Relaxed structures: Ag3TeS3

Films of Ag3TeS3 were cut with (001) or (100) faces. Each has the bulk's composition, and bare surfaces. Indices refer to the conventional cell of the ordered crystal (P21/m). The in-plane lattice was held at the bulk's, and all atoms relaxed.

Ag3TeS3 (P21/m), relaxed in PBEsol (our DFT code):
{"group": "P2_1/m", "cell": {"a": 7.929, "b": 4.771, "c": 8.218, "beta": 97.67}, "sites": [["Ag", "2e", 0.0421, 0.75, 0.1643], ["Ag", "2e", 0.1413, 0.75, 0.6151], ["Ag", "2e", 0.3388, 0.25, 0.9083], ["S", "2e", 0.1225, 0.25, 0.5852], ["S", "2e", 0.1511, 0.25, 0.137], ["S", "2e", 0.3973, 0.75, 0.8208], ["Te", "2e", 0.388, 0.25, 0.38]]}

Ag3TeS3 (P21/m), relaxed in r2SCAN+SOC (our DFT code):
{"group": "P2_1/m", "cell": {"a": 8.065, "b": 4.869, "c": 8.376, "beta": 98.01}, "sites": [["Ag", "2e", 0.0551, 0.75, 0.1727], ["Ag", "2e", 0.1434, 0.75, 0.6051], ["Ag", "2e", 0.3358, 0.25, 0.8982], ["S", "2e", 0.1204, 0.25, 0.5903], ["S", "2e", 0.1544, 0.25, 0.1342], ["S", "2e", 0.3941, 0.75, 0.819], ["Te", "2e", 0.3861, 0.25, 0.3633]]}

Ag3TeS3 (P21/m), relaxed in MS-B86bl (VASP):
{"group": "P2_1/m", "cell": {"a": 8.216, "b": 4.849, "c": 8.476, "beta": 97.96}, "sites": [["Ag", "2e", 0.06, 0.75, 0.1831], ["Ag", "2e", 0.1464, 0.75, 0.5983], ["Ag", "2e", 0.3194, 0.25, 0.8922], ["S", "2e", 0.1158, 0.25, 0.588], ["S", "2e", 0.1634, 0.25, 0.1347], ["S", "2e", 0.3912, 0.75, 0.8098], ["Te", "2e", 0.3895, 0.25, 0.3627]]}

Ag3TeS3 (P21/m), relaxed in optB88-vdW (CP2K):
{"group": "P2_1/m", "cell": {"a": 8.064, "b": 4.952, "c": 8.43, "beta": 97.44}, "sites": [["Ag", "2e", 0.0573, 0.75, 0.1674], ["Ag", "2e", 0.1355, 0.75, 0.6163], ["Ag", "2e", 0.3401, 0.25, 0.9024], ["S", "2e", 0.1252, 0.25, 0.5891], ["S", "2e", 0.1519, 0.25, 0.1371], ["S", "2e", 0.3924, 0.75, 0.8232], ["Te", "2e", 0.3898, 0.25, 0.3752]]}

The (001) surface of Ag3TeS3 (P21/m), 8.1 Å film, relaxed in r2SCAN (our DFT code):
14
Lattice="8.0838 0 0 0 4.8702 0 0 0 19.748" pbc="T T F"
S 0.835 1.218 6.464
Ag 0.476 3.653 6.579
Te 4.327 3.653 7.227
Ag 7.148 1.218 8.265
Ag 1.971 1.218 8.68
S 6.178 3.653 8.734
S 2.534 3.653 8.839
S 3.307 1.218 10.908
S 7.746 1.218 11.014
Ag 3.87 3.653 11.068
Ag 6.777 3.653 11.483
Te 1.514 1.218 12.521
Ag 5.365 1.218 13.169
S 5.006 3.653 13.284

The (001) surface of Ag3TeS3 (P21/m), 8.1 Å film, relaxed in PBEsol (our DFT code):
14
Lattice="7.9268 0 0 0 4.7722 0 0 0 19.748" pbc="T T F"
S 0.815 1.193 6.515
Ag 0.349 3.579 6.776
Te 4.244 3.579 7.195
Ag 6.922 1.193 8.228
Ag 1.842 1.193 8.759
S 2.491 3.579 8.843
S 6.029 3.579 8.824
S 3.236 1.193 10.905
S 7.626 1.193 10.924
Ag 3.885 3.579 10.989
Ag 6.732 3.579 11.52
Te 1.484 1.193 12.553
Ag 5.379 1.193 12.972
S 4.913 3.579 13.233

The (001) surface of Ag3TeS3 (P21/m), 8.1 Å film, relaxed in r2SCAN+SOC (our DFT code):
14
Lattice="8.0663 0 0 0 4.869 0 0 0 19.748" pbc="T T F"
S 0.83 1.217 6.47
Ag 0.463 3.652 6.599
Te 4.309 3.652 7.215
Ag 7.119 1.217 8.269
Ag 1.96 1.217 8.688
S 6.161 3.652 8.732
S 2.521 3.652 8.842
S 3.308 1.217 10.905
S 7.734 1.217 11.016
Ag 3.869 3.652 11.06
Ag 6.776 3.652 11.479
Te 1.519 1.217 12.533
Ag 5.365 1.217 13.149
S 4.999 3.652 13.278

The (001) surface of Ag3TeS3 (P21/m), 8.1 Å film, relaxed in MS-B86bl (VASP):
14
Lattice="8.2207 0 0 0 4.849 0 0 0 19.748" pbc="T T F"
S 0.937 1.212 6.417
Ag 0.544 3.637 6.501
Te 4.507 3.637 7.219
Ag 7.411 1.212 8.22
Ag 2.074 1.212 8.624
S 6.361 3.637 8.722
S 2.695 3.637 8.823
S 3.245 1.212 10.925
S 7.8 1.212 11.026
Ag 3.865 3.637 11.124
Ag 6.75 3.637 11.527
Te 1.433 1.212 12.529
Ag 5.396 1.212 13.247
S 5.002 3.637 13.331

The (001) surface of Ag3TeS3 (P21/m), 8.1 Å film, relaxed in optB88-vdW (CP2K):
14
Lattice="8.0636 0 0 0 4.952 0 0 0 19.748" pbc="T T F"
S 0.829 1.238 6.46
Ag 0.377 3.714 6.527
Te 4.272 3.714 7.128
Ag 7.019 1.238 8.223
S 6.134 3.714 8.732
Ag 1.908 1.238 8.75
S 2.457 3.714 8.796
S 3.369 1.238 10.952
S 7.756 1.238 11.016
Ag 3.918 3.714 10.998
Ag 6.871 3.714 11.525
Te 1.555 1.238 12.62
Ag 5.449 1.238 13.221
S 4.997 3.714 13.288
